Crystal record: Lu2Au2Sn (P42/mnm)

The starting structure is a calculated one from the Open Quantum Materials Database.

Method
Structure relaxed by r2SCAN in our DFT code. Also run on that structure: the hybrid HSE06 (our DFT code). Relaxed separately: PBEsol (our DFT code).

Computing times, on virtual CPUs of a shared AMD EPYC server
Method | k-points | One run
r2SCAN (our DFT code) | 5×5×5 | 94 s on 2 CPUs
r2SCAN (VASP) | 5×5×5 | not given
PBEsol (our DFT code) | 5×5×5 | 69 s on 2 CPUs
HSE06 (our DFT code) | 5×5×5 | 70 s on 16 CPUs
HISS (our DFT code) | 5×5×5 | 61 s on 16 CPUs
One run is the wall time to compute the 20-atom cell from scratch, at fixed geometry with those k-points, plus any analysis of its bands, orbitals and charges, which differs between methods.

HSE06 tends to make a metal's bands too wide and its moments too large, so a GGA is often nearer to measurement. The density of states is a broadened average over interpolated bands, and can be 20% or more from the value at the Fermi level itself.

Properties
Property | Method and value
Formation energy (eV/atom) | r2SCAN gives −0.877, PBEsol gives −0.848
Volume per atom (Å³) | r2SCAN gives 22.02, PBEsol gives 21.49
Bulk modulus (GPa) | PBEsol gives 100
Density of states within 0.4 eV of E_F (states/eV per atom) | r2SCAN gives 0.36, HSE06 gives 0.30, PBEsol gives 0.40
Shear modulus (GPa) | PBEsol gives 46

It has no band gap in r2SCAN. It has none in HSE06 or HISS either.

Stability
At 0 K, PBEsol finds no imaginary vibration at the zone centre, though the machine-learned potential SevenNet-0 finds a vibration that is very soft or unstable.

Structure
The crystal is tetragonal (P42/mnm). Its primitive cell in POSCAR format:
Lu2Au2Sn
1.0
7.7508 0 0
0 7.7508 0
0 0 7.332
Sn Lu Au
4 8 8
Direct
0 0.5 0.25
0 0.5 0.75
0.5 0 0.25
0.5 0 0.75
0.1845 0.1845 0
0.8155 0.8155 0
0.3155 0.6845 0.5
0.6845 0.3155 0.5
0.3455 0.6545 0
0.6545 0.3455 0
0.8455 0.8455 0.5
0.1545 0.1545 0.5
0.3713 0.3713 0.2812
0.6287 0.6287 0.7188
0.1287 0.8713 0.7812
0.8713 0.1287 0.2188
0.6287 0.6287 0.2812
0.3713 0.3713 0.7188
0.8713 0.1287 0.7812
0.1287 0.8713 0.2188